Computed properties of HfTa2MoC3 (R3m)

The starting structure is that of Ta4C3 (R3m), with 1/4 of the Ta replaced by Hf and 1/4 of the Ta replaced by Mo in one ordered arrangement.

We optimised the atoms and lattice with plane-wave r2SCAN in our DFT code, keeping the symmetry. For comparison we relaxed it with PBEsol (our DFT code) and the machine-learned potential SevenNet-l3i5.

Computing times, on virtual CPUs of a shared AMD EPYC server
Method | k-points | One run
r2SCAN (our DFT code) | 15×15×15 | 2.2 min on 2 CPUs
r2SCAN (VASP) | 15×15×15 | not given
PBEsol (our DFT code) | 15×15×15 | 2.3 min on 1 CPU
r2SCAN+SOC (our DFT code) | 15×15×15 | 3.1 min on 4 CPUs
OFR2 (VASP) | 15×15×15 | not given
SCAN+rVV10 (VASP) | 15×15×15 | not given
HSE06 (our DFT code) | 14×14×14 | 92 s on 16 CPUs
SevenNet-l3i5 | n/a | under 1 s on 1 CPU
One run is the wall time to compute the 7-atom cell from scratch, at fixed geometry with those k-points, plus any analysis of its bands, orbitals and charges, which differs between methods.

The formation energy's elemental references include diamond-cubic C. The density of states is a broadened average over interpolated bands, and can be 20% or more from the value at the Fermi level itself.

Property | r2SCAN | PBEsol | SevenNet-l3i5
Formation energy (eV/atom) | −0.610 | −0.554 | −0.519
Volume per atom (Å³) | 12.36 | 12.15 | 12.73
Bulk modulus (GPa) | n/a | 286 | 238
Density of states at E_F (states/eV per atom) | 0.17 | 0.22 | n/a
Shear modulus (GPa) | n/a | 155 | 89
Debye temperature from elasticity (K) | n/a | 495 | 382
Highest phonon at Γ (cm⁻¹) | n/a | 708 | 657

It has no band gap in r2SCAN, and the states at the Fermi level are mainly Ta d and Mo d. It has none in HSE06 either.

At 0 K, PBEsol finds no imaginary vibration at the zone centre.

Trigonal, R3m (No. 160, hexagonal axes), with a = 3.120 Å, c = 30.785 Å
C 3a (0, 0, 0.5043), 3a (0, 0, 0.9968), 3a (0, 0, 0.0806)
Mo 3a (0, 0, 0.3729)
Hf 3a (0, 0, 0.7938)
Ta 3a (0, 0, 0.6245), 3a (0, 0, 0.2122)